Relaxed structures: Ge3Si

In Ge3Si, one Ge atom in 24 (next to 3 Ge and 1 Si) was replaced by P, As or In. All runs used one cell of 32 atoms, in which the atoms and the lattice relaxed.

Ge3Si (P2/m), relaxed in r2SCAN:
{"group": "P2/m", "cell": {"a": 6.528, "b": 3.95, "c": 6.836, "beta": 90.01}, "sites": [["Ge", "2m", 0.0614, 0, 0.3321], ["Ge", "2m", 0.439, 0, 0.3289], ["Ge", "2n", 0.0694, 0.5, 0.8345], ["Si", "2n", 0.4395, 0.5, 0.8374]]}

P substituting for Ge (next to 3 Ge and 1 Si) in Ge3Si (P2/m), 1 in 24, relaxed in r2SCAN:
32
Lattice="-6.5067 0 6.8483 6.5008 0 6.8428 -6.5037 7.8871 0.0028" pbc="T T T"
Ge -2.871 3.949 2.26
Ge -6.917 7.874 2.26
Ge -3.659 0.014 4.609
Ge 0.424 0.009 4.558
Ge 2.897 0 4.59
Ge -6.136 3.928 4.598
Ge -3.659 3.93 4.609
Ge 0.424 3.935 4.558
P -6.964 1.972 5.728
Si -2.851 1.972 5.736
Ge -0.448 1.972 5.707
Si 3.704 1.972 5.741
Si -9.377 5.924 5.748
Ge -6.972 5.931 5.738
Si -2.874 5.906 5.745
Ge -0.468 5.899 5.735
Si -3.661 1.972 7.929
Ge -6.082 1.972 7.955
Ge 0.481 1.972 7.951
Si 2.897 1.972 7.953
Si -10.155 5.912 7.96
Ge -6.055 5.935 7.997
Si -3.651 5.919 7.957
Ge 0.448 5.895 7.995
Ge -2.876 0.005 9.079
Ge -0.416 0.034 9.116
Ge -2.876 3.938 9.079
Ge -0.416 3.91 9.116
Ge -6.92 3.957 9.105
Ge -2.874 7.882 9.105
Ge 0.365 0.016 11.441
Ge -3.609 3.943 11.438

P substituting for Ge (next to 3 Ge and 1 Si) in Ge3Si (P2/m), 1 in 24, relaxed in PBE:
32
Lattice="-6.5814 0 6.9279 6.5762 0 6.9229 -6.5788 7.9874 0.0025" pbc="T T T"
Ge -2.905 4 2.282
Ge -6.994 7.972 2.283
Ge 0.428 0.01 4.611
Ge 2.935 0 4.648
Ge 0.428 3.984 4.611
Ge -3.702 0.016 4.668
Ge -6.215 3.976 4.656
Ge -3.702 3.978 4.668
P -7.05 1.997 5.794
Si -2.886 1.997 5.808
Ge -0.458 1.997 5.774
Si 3.753 1.997 5.811
Si -9.49 6.001 5.818
Ge -7.059 6.01 5.806
Si -2.911 5.98 5.816
Ge -0.48 5.971 5.804
Ge -6.151 1.997 8.043
Si -3.703 1.997 8.016
Ge 0.497 1.997 8.042
Si 2.94 1.997 8.041
Si -10.268 5.987 8.048
Si -3.69 5.994 8.045
Ge -6.119 6.013 8.092
Ge 0.46 5.968 8.089
Ge -2.911 0.006 9.179
Ge -0.417 0.038 9.221
Ge -6.996 4.009 9.208
Ge -2.911 3.987 9.179
Ge -0.417 3.956 9.221
Ge -2.908 7.981 9.208
Ge 0.361 0.018 11.579
Ge -3.647 3.994 11.575

As substituting for Ge (next to 3 Ge and 1 Si) in Ge3Si (P2/m), 1 in 24, relaxed in r2SCAN:
32
Lattice="-6.5248 0 6.8682 6.5188 0 6.8626 -6.5218 7.9059 0.0028" pbc="T T T"
Ge -2.874 3.958 2.258
Ge -6.934 7.888 2.28
Ge -3.65 0.003 4.615
Ge 0.408 0.005 4.582
Ge -3.65 3.95 4.615
Ge 0.408 3.948 4.582
Ge -6.121 3.995 4.57
Ge -3.641 7.899 4.605
As -6.979 1.976 5.741
Ge -0.456 1.976 5.729
Si -2.869 1.976 5.755
Si 3.627 1.976 5.756
Si -9.398 5.932 5.766
Ge -6.991 5.946 5.753
Si -2.876 5.927 5.763
Ge -0.469 5.913 5.75
Si -3.652 1.976 7.966
Ge 0.466 1.976 7.985
Si 2.883 1.976 7.983
Si -10.178 5.928 7.981
Ge -6.066 5.937 8.009
Si -3.656 5.931 7.978
Ge 0.456 5.921 8.006
Ge -6.066 1.976 8.05
Ge -2.878 0 9.113
Ge -0.415 0.015 9.128
Ge -0.415 3.938 9.128
Ge -6.937 3.971 9.146
Ge -2.878 3.953 9.113
Ge -2.877 7.901 9.124
Ge -6.124 7.863 11.435
Ge -3.644 3.96 11.47

As substituting for Ge (next to 3 Ge and 1 Si) in Ge3Si (P2/m), 1 in 24, relaxed in PBE:
32
Lattice="-6.6032 0 6.9434 6.599 0 6.9394 -6.6011 8.0174 0.002" pbc="T T T"
Ge -2.908 4.014 2.279
Ge -7.014 7.997 2.302
Ge 0.408 0.007 4.634
Ge 0.408 4.002 4.634
Ge -6.2 4.054 4.622
Ge -3.694 0.004 4.671
Ge -3.694 4.005 4.671
Ge -3.685 8.009 4.659
As -7.067 2.004 5.8
Si -2.906 2.004 5.821
Ge -0.466 2.004 5.792
Si 3.673 2.004 5.82
Si -9.516 6.016 5.83
Ge -7.081 6.032 5.816
Si -2.914 6.01 5.828
Ge -0.48 5.994 5.814
Ge -6.135 2.004 8.139
Si -3.693 2.004 8.053
Ge 0.481 2.004 8.074
Si 2.925 2.004 8.07
Si -10.298 6.012 8.066
Ge -6.133 6.023 8.098
Si -3.697 6.014 8.064
Ge 0.468 6.004 8.096
Ge -2.912 0 9.209
Ge -0.414 0.017 9.227
Ge -7.016 4.029 9.244
Ge -2.912 4.008 9.209
Ge -0.414 3.992 9.227
Ge -2.91 8.012 9.22
Ge -3.688 4.017 11.6
Ge -6.202 7.972 11.564

In substituting for Ge (next to 3 Ge and 1 Si) in Ge3Si (P2/m), 1 in 24, relaxed in r2SCAN:
32
Lattice="-6.5922 0 6.8794 6.5834 0 6.871 -6.5878 7.8964 0.0042" pbc="T T T"
Ge -2.875 3.938 2.243
Ge -0.404 0.007 2.307
Ge -6.105 4.011 4.523
Ge -3.662 3.975 4.59
Ge 0.368 3.97 4.605
Ge -10.249 7.87 4.595
Ge -6.219 7.874 4.609
Ge -3.761 7.89 4.612
Ge -7.055 5.887 5.743
Ge -0.467 5.957 5.739
In -7.095 1.974 5.763
Si -2.906 1.974 5.768
Ge -0.482 1.974 5.754
Si 3.551 1.974 5.761
Si -9.471 5.9 5.766
Si -2.883 5.945 5.762
Si -3.662 1.974 8.03
Ge 0.416 1.974 8.034
Si 2.827 1.974 7.992
Si -10.28 5.927 7.993
Ge -6.117 5.892 7.989
Si -3.692 5.917 7.989
Ge 0.471 5.953 7.985
Ge -6.054 1.974 8.11
Ge 3.708 0.01 9.114
Ge -0.41 3.993 9.149
Ge -6.996 3.941 9.187
Ge -2.879 3.961 9.163
Ge -9.467 7.883 9.168
Ge -6.998 7.851 9.153
Ge -6.109 7.834 11.399
Ge -3.765 3.954 11.487

In substituting for Ge (next to 3 Ge and 1 Si) in Ge3Si (P2/m), 1 in 24, relaxed in PBE:
32
Lattice="-6.6683 0 6.9616 6.6594 0 6.9532 -6.6639 7.9912 0.0042" pbc="T T T"
Ge -0.404 0.01 2.331
Ge -2.91 3.985 2.264
Ge -6.177 4.052 4.582
Ge -3.698 4.023 4.651
Ge 0.367 4.02 4.662
Ge -10.362 7.964 4.655
Ge -6.297 7.967 4.666
Ge -3.804 7.985 4.673
In -7.191 1.998 5.834
Si -2.94 1.998 5.843
Ge -0.492 1.998 5.825
Si 3.585 1.998 5.836
Si -9.583 5.969 5.841
Ge -7.142 5.955 5.813
Si -2.919 6.017 5.837
Ge -0.478 6.032 5.809
Si -3.697 1.998 8.12
Ge 0.424 1.998 8.13
Si 2.859 1.998 8.082
Si -10.395 5.998 8.083
Ge -6.18 5.962 8.082
Si -3.731 5.989 8.079
Ge 0.484 6.025 8.078
Ge -6.115 1.998 8.197
Ge 3.749 0.011 9.217
Ge -7.072 3.986 9.293
Ge -2.914 4.009 9.268
Ge -0.412 4.043 9.258
Ge -7.076 7.944 9.262
Ge -9.578 7.977 9.273
Ge -6.181 7.935 11.539
Ge -3.809 4.002 11.63
